Relaxed structures: Mg2Si2PAs3

In Mg2Si2PAs3, a fraction x of the As atoms was replaced by Sb. Every composition used one cell of 8 atoms with 3 of these sites, and the atoms and the lattice relaxed.

Mg2Si2PAs3 (C2), relaxed in OFR2 (VASP):
{"group": "C2", "cell": {"a": 11.995, "b": 5.859, "c": 5.824, "beta": 118.46}, "sites": [["As", "2a", 0, 0.7045, 0], ["As", "4c", 0.2499, 0.2397, 0.2833], ["Mg", "4c", 0.1215, 0.9988, 0.8649], ["P", "2b", 0, 0.2821, 0.5], ["Si", "4c", 0.1228, 0.4867, 0.3783]]}

Mg2Si2PAs3 (C2), relaxed in r2SCAN+rVV10 (our DFT code):
{"group": "C2", "cell": {"a": 11.971, "b": 5.879, "c": 5.841, "beta": 118.64}, "sites": [["As", "2a", 0, 0.7025, 0], ["As", "4c", 0.2499, 0.2398, 0.2847], ["Mg", "4c", 0.1211, 0.9988, 0.8646], ["P", "2b", 0, 0.2839, 0.5], ["Si", "4c", 0.123, 0.4868, 0.3784]]}

Mg2Si2PAs3 (C2), relaxed in HSE06 (VASP):
{"group": "C2", "cell": {"a": 12.002, "b": 5.879, "c": 5.841, "beta": 118.52}, "sites": [["As", "2a", 0, 0.7017, 0], ["As", "4c", 0.2499, 0.2398, 0.2855], ["Mg", "4c", 0.1212, 0.999, 0.8646], ["P", "2b", 0, 0.2845, 0.5], ["Si", "4c", 0.1229, 0.4866, 0.3785]]}

Mg2Si2PAs3 (C2), relaxed in LDA (CP2K):
{"group": "C2", "cell": {"a": 11.939, "b": 5.842, "c": 5.801, "beta": 118.38}, "sites": [["As", "2a", 0, 0.7027, 0], ["As", "4c", 0.2498, 0.7404, 0.7155], ["Mg", "4c", 0.1218, 0.9986, 0.8671], ["P", "2b", 0, 0.2833, 0.5], ["Si", "4c", 0.1228, 0.4866, 0.379]]}

Mg2Si2PSbAs2 (C2), relaxed in OFR2 (VASP):
{"group": "C2", "cell": {"a": 12.155, "b": 5.949, "c": 5.983, "beta": 117.69}, "sites": [["As", "4c", 0.2495, 0.7362, 0.7133], ["Mg", "4c", 0.1302, 0.0151, 0.8609], ["P", "2b", 0, 0.2746, 0.5], ["Sb", "2a", 0, 0.71, 0], ["Si", "4c", 0.1268, 0.4749, 0.3939]]}

Mg2Si2PSbAs2 (C2), relaxed in r2SCAN+rVV10 (our DFT code):
{"group": "C2", "cell": {"a": 12.137, "b": 5.967, "c": 6.004, "beta": 117.86}, "sites": [["As", "4c", 0.2498, 0.7354, 0.7118], ["Mg", "4c", 0.1305, 0.0151, 0.8598], ["P", "2b", 0, 0.2767, 0.5], ["Sb", "2a", 0, 0.7092, 0], ["Si", "4c", 0.1269, 0.4751, 0.3933]]}

Mg2Si2PSbAs2 (C2), relaxed in HSE06 (VASP):
{"group": "C2", "cell": {"a": 12.165, "b": 5.966, "c": 6.005, "beta": 117.73}, "sites": [["As", "4c", 0.2498, 0.7353, 0.7111], ["Mg", "4c", 0.1303, 0.0152, 0.8597], ["P", "2b", 0, 0.2775, 0.5], ["Sb", "2a", 0, 0.7084, 0], ["Si", "4c", 0.1267, 0.475, 0.3934]]}

Mg2Si2PSbAs2 (C2), relaxed in LDA (CP2K):
{"group": "C2", "cell": {"a": 12.111, "b": 5.925, "c": 5.954, "beta": 117.64}, "sites": [["As", "4c", 0.2494, 0.7367, 0.7121], ["Mg", "4c", 0.1307, 0.0144, 0.8625], ["P", "2b", 0, 0.2761, 0.5], ["Sb", "2a", 0, 0.7084, 0], ["Si", "4c", 0.1263, 0.4752, 0.3935]]}

Mg2Si2PSb2As (C2), relaxed in PBEsol (our DFT code):
{"group": "C2", "cell": {"a": 12.477, "b": 6.2, "c": 5.994, "beta": 118.17}, "sites": [["As", "2a", 0, 0.6941, 0], ["Mg", "4c", 0.1013, 0.9996, 0.8452], ["P", "2b", 0, 0.2906, 0.5], ["Sb", "4c", 0.2496, 0.7407, 0.7302], ["Si", "4c", 0.1153, 0.486, 0.372]]}

Mg2Si2PSb2As (C2), relaxed in r2SCAN+rVV10 (our DFT code):
{"group": "C2", "cell": {"a": 12.543, "b": 6.173, "c": 5.99, "beta": 118.02}, "sites": [["As", "2a", 0, 0.6955, 0], ["Mg", "4c", 0.1034, 0.9992, 0.8476], ["P", "2b", 0, 0.2894, 0.5], ["Sb", "4c", 0.2497, 0.7408, 0.7293], ["Si", "4c", 0.1147, 0.4862, 0.3713]]}

Mg2Si2PSb2As (C2), relaxed in HSE06 (VASP):
{"group": "C2", "cell": {"a": 12.574, "b": 6.175, "c": 5.991, "beta": 117.92}, "sites": [["As", "2a", 0, 0.6949, 0], ["Mg", "4c", 0.1041, 0.9994, 0.848], ["P", "2b", 0, 0.2899, 0.5], ["Sb", "4c", 0.2497, 0.7407, 0.7282], ["Si", "4c", 0.1145, 0.486, 0.3713]]}

Mg2Si2PSb2As (C2), relaxed in LDA (CP2K):
{"group": "C2", "cell": {"a": 12.492, "b": 6.129, "c": 5.942, "beta": 117.8}, "sites": [["As", "2a", 0, 0.696, 0], ["Mg", "4c", 0.1047, 0.9986, 0.8496], ["P", "2b", 0, 0.2894, 0.5], ["Sb", "4c", 0.2498, 0.741, 0.7289], ["Si", "4c", 0.1152, 0.4862, 0.3725]]}

Mg2Si2PSb3 (C2), relaxed in PBEsol (our DFT code):
{"group": "C2", "cell": {"a": 12.668, "b": 6.286, "c": 6.152, "beta": 117.33}, "sites": [["Mg", "4c", 0.1114, 0.0163, 0.8433], ["P", "2b", 0, 0.2825, 0.5], ["Sb", "2a", 0, 0.6986, 0], ["Sb", "4c", 0.2483, 0.738, 0.7248], ["Si", "4c", 0.1192, 0.4737, 0.3882]]}

Mg2Si2PSb3 (C2), relaxed in OFR2 (VASP):
{"group": "C2", "cell": {"a": 12.748, "b": 6.245, "c": 6.126, "beta": 117.14}, "sites": [["Mg", "4c", 0.1126, 0.0152, 0.8448], ["P", "2b", 0, 0.2802, 0.5], ["Sb", "2a", 0, 0.7017, 0], ["Sb", "4c", 0.2486, 0.7385, 0.7262], ["Si", "4c", 0.1188, 0.4738, 0.388]]}

Mg2Si2PSb3 (C2), relaxed in r2SCAN+rVV10 (our DFT code):
{"group": "C2", "cell": {"a": 12.736, "b": 6.266, "c": 6.15, "beta": 117.29}, "sites": [["Mg", "4c", 0.1127, 0.0156, 0.8443], ["P", "2b", 0, 0.2818, 0.5], ["Sb", "2a", 0, 0.7003, 0], ["Sb", "4c", 0.2487, 0.7382, 0.7246], ["Si", "4c", 0.1187, 0.4738, 0.3879]]}

Mg2Si2PSb3 (C2), relaxed in LDA (CP2K):
{"group": "C2", "cell": {"a": 12.682, "b": 6.216, "c": 6.093, "beta": 117.04}, "sites": [["Mg", "4c", 0.1134, 0.0152, 0.8444], ["P", "2b", 0, 0.2827, 0.5], ["Sb", "2a", 0, 0.7007, 0], ["Sb", "4c", 0.2488, 0.7375, 0.7247], ["Si", "4c", 0.119, 0.4741, 0.3876]]}
